Relaxed structures: CuAlO2

In CuAlO2, a fraction x of the Al atoms was replaced by Ga. Every composition used one cell of 16 atoms with 4 of these sites, and the atoms and the lattice relaxed.

CuAlO2 (Cmcm), relaxed in r2SCAN (VASP):
{"group": "Cmcm", "cell": {"a": 2.843, "b": 4.924, "c": 11.316}, "sites": [["Al", "4a", 0, 0, 0], ["Cu", "4c", 0, 0.333, 0.25], ["O", "8f", 0, 0.3333, 0.0851]]}

CuAlO2 (started in Cmcm), relaxed in PBEsol (VASP):
{"group": "P6_3/mmc", "cell": {"a": 2.851, "c": 11.285}, "sites": [["Al", "2a", 0, 0, 0], ["Cu", "2d", "1/3", "2/3", 0.75], ["O", "4f", "1/3", "2/3", 0.5856]]}

Cu4Al3GaO8 (C2/m), relaxed in PBEsol (VASP):
{"group": "C2/m", "cell": {"a": 23.19, "b": 2.881, "c": 4.996, "beta": 102.44}, "sites": [["Al", "2d", 0, 0.5, 0.5], ["Al", "4i", 0.25, 0.5, 0.7498], ["Cu", "4i", 0.1257, 0, 0.4621], ["Cu", "4i", 0.1261, 0.5, 0.9562], ["Ga", "2a", 0, 0, 0], ["O", "4i", 0.0438, 0, 0.3871], ["O", "4i", 0.0444, 0.5, 0.8674], ["O", "4i", 0.2077, 0, 0.5408], ["O", "4i", 0.2079, 0.5, 0.0414]]}

Cu2AlGaO4 (Imm2), relaxed in PBEsol (VASP):
{"group": "Imm2", "cell": {"a": 2.91, "b": 22.71, "c": 5.055}, "sites": [["Al", "4d", 0, 0.125, 0.0002], ["Cu", "2a", 0, 0, 0.6749], ["Cu", "2b", 0, 0.5, 0.6588], ["Cu", "4d", 0, 0.2504, 0.3332], ["Ga", "4d", 0, 0.375, 0.9998], ["O", "4d", 0, 0.0813, 0.677], ["O", "4d", 0, 0.1689, 0.3229], ["O", "4d", 0, 0.3317, 0.3434], ["O", "4d", 0, 0.4184, 0.6568]]}

Cu4AlGa3O8 (C2/m), relaxed in PBEsol (VASP):
{"group": "C2/m", "cell": {"a": 23.354, "b": 2.942, "c": 5.103, "beta": 102.62}, "sites": [["Al", "2d", 0, 0.5, 0.5], ["Cu", "4i", 0.1239, 0, 0.7862], ["Cu", "4i", 0.1242, 0.5, 0.2954], ["Ga", "2a", 0, 0, 0], ["Ga", "4i", 0.2499, 0, 0.2498], ["O", "4i", 0.0428, 0, 0.6995], ["O", "4i", 0.0431, 0.5, 0.2201], ["O", "4i", 0.205, 0, 0.8717], ["O", "4i", 0.2052, 0.5, 0.3719]]}
